Relaxed structures: InB3P2Sb2

In InB3P2Sb2, a fraction x of the In atoms was replaced by Al. Every composition used one cell of 16 atoms with 2 of these sites, and the atoms and the lattice relaxed.

AlB3P2Sb2 (Pm), relaxed in PBE (VASP):
{"group": "Pm", "cell": {"a": 5.465, "b": 3.339, "c": 7.866, "beta": 108.28}, "sites": [["Al", "1a", 0.7921, 0, 0.9346], ["B", "1a", 0.8485, 0, 0.2241], ["B", "1b", 0.0665, 0.5, 0.5843], ["B", "1b", 0.3751, 0.5, 0.2987], ["P", "1a", 0.4993, 0, 0.2333], ["P", "1b", 0.0342, 0.5, 0.331], ["Sb", "1a", 0.2212, 0, 0.7836], ["Sb", "1b", 0.6671, 0.5, 0.6104]]}
